Relaxed structures: Ga3Nb3N8

Biaxial strain was applied to Ga3Nb3N8 in the (100) plane. Positive strain is tensile. Indices refer to the conventional cell of the ordered crystal (Pm). The atoms and the rest of the lattice relaxed, so that the only stress is the imposed one.

Ga3Nb3N8 (Pm), -2% biaxial strain in the (100) plane, relaxed in PBE (Quantum ESPRESSO):
{"group": "Pm", "cell": {"a": 8.078, "b": 3.28, "c": 8.306, "beta": 116.78}, "sites": [["Ga", "1a", 0.8537, 0, 0.2097], ["Ga", "1b", 0.1406, 0.5, 0.7655], ["Ga", "1b", 0.5596, 0.5, 0.8435], ["N", "1a", 0.0042, 0, 0.7267], ["N", "1a", 0.3651, 0, 0.3526], ["N", "1a", 0.6178, 0, 0.9867], ["N", "1a", 0.7063, 0, 0.3448], ["N", "1b", 0.3025, 0.5, 0.6551], ["N", "1b", 0.3298, 0.5, 0.0276], ["N", "1b", 0.666, 0.5, 0.6693], ["N", "1b", 0.9996, 0.5, 0.264], ["Nb", "1a", 0.4511, 0, 0.1498], ["Nb", "1a", 0.7412, 0, 0.5932], ["Nb", "1b", 0.2625, 0.5, 0.4114]]}

Ga3Nb3N8 (Pm), -1% biaxial strain in the (100) plane, relaxed in PBE (Quantum ESPRESSO):
{"group": "Pm", "cell": {"a": 8.161, "b": 3.314, "c": 8.245, "beta": 117.01}, "sites": [["Ga", "1a", 0.8491, 0, 0.2094], ["Ga", "1b", 0.1449, 0.5, 0.7653], ["Ga", "1b", 0.5596, 0.5, 0.8421], ["N", "1a", 0.0108, 0, 0.7277], ["N", "1a", 0.3568, 0, 0.3482], ["N", "1a", 0.6152, 0, 0.9845], ["N", "1a", 0.704, 0, 0.3474], ["N", "1b", 0.3035, 0.5, 0.6522], ["N", "1b", 0.3336, 0.5, 0.0292], ["N", "1b", 0.6745, 0.5, 0.6745], ["N", "1b", 0.9928, 0.5, 0.2628], ["Nb", "1a", 0.4507, 0, 0.1514], ["Nb", "1a", 0.7494, 0, 0.6011], ["Nb", "1b", 0.2552, 0.5, 0.4044]]}

Ga3Nb3N8 (Pm), +1% biaxial strain in the (100) plane, relaxed in PBE (Quantum ESPRESSO):
{"group": "Pm", "cell": {"a": 8.121, "b": 3.381, "c": 8.326, "beta": 117.5}, "sites": [["Ga", "1a", 0.2101, 0, 0.8395], ["Ga", "1b", 0.7644, 0.5, 0.1544], ["Ga", "1b", 0.8395, 0.5, 0.5607], ["N", "1a", 0.334, 0, 0.3356], ["N", "1a", 0.3537, 0, 0.6983], ["N", "1a", 0.7288, 0, 0.0242], ["N", "1a", 0.9799, 0, 0.6108], ["N", "1b", 0.0317, 0.5, 0.3417], ["N", "1b", 0.2626, 0.5, 0.9792], ["N", "1b", 0.6459, 0.5, 0.3067], ["N", "1b", 0.6871, 0.5, 0.693], ["Nb", "1a", 0.1546, 0, 0.4493], ["Nb", "1a", 0.6183, 0, 0.767], ["Nb", "1b", 0.3893, 0.5, 0.2395]]}

Ga3Nb3N8 (Pm), +2% biaxial strain in the (100) plane, relaxed in PBE (Quantum ESPRESSO):
{"group": "Pm", "cell": {"a": 8.058, "b": 3.414, "c": 8.408, "beta": 117.83}, "sites": [["Ga", "1a", 0.2112, 0, 0.8355], ["Ga", "1b", 0.7634, 0.5, 0.1584], ["Ga", "1b", 0.8384, 0.5, 0.5614], ["N", "1a", 0.3262, 0, 0.3254], ["N", "1a", 0.357, 0, 0.6957], ["N", "1a", 0.7289, 0, 0.0297], ["N", "1a", 0.9779, 0, 0.609], ["N", "1b", 0.0327, 0.5, 0.3456], ["N", "1b", 0.263, 0.5, 0.9735], ["N", "1b", 0.6427, 0.5, 0.3081], ["N", "1b", 0.6939, 0.5, 0.7019], ["Nb", "1a", 0.1559, 0, 0.4485], ["Nb", "1a", 0.6268, 0, 0.7749], ["Nb", "1b", 0.3819, 0.5, 0.2323]]}

Ga3Nb3N8 (Pm), +2% biaxial strain in the (100) plane, other dimensions held, relaxed in PBE (Quantum ESPRESSO):
{"group": "Pm", "cell": {"a": 8.218, "b": 3.414, "c": 8.408, "beta": 117.7}, "sites": [["Ga", "1a", 0.213, 0, 0.8347], ["Ga", "1b", 0.7627, 0.5, 0.1601], ["Ga", "1b", 0.8406, 0.5, 0.5653], ["N", "1a", 0.326, 0, 0.3238], ["N", "1a", 0.3539, 0, 0.6913], ["N", "1a", 0.7233, 0, 0.0279], ["N", "1a", 0.9796, 0, 0.6126], ["N", "1b", 0.0312, 0.5, 0.3441], ["N", "1b", 0.2704, 0.5, 0.9758], ["N", "1b", 0.645, 0.5, 0.3116], ["N", "1b", 0.6901, 0.5, 0.7013], ["Nb", "1a", 0.1559, 0, 0.4446], ["Nb", "1a", 0.6205, 0, 0.7726], ["Nb", "1b", 0.3878, 0.5, 0.2342]]}
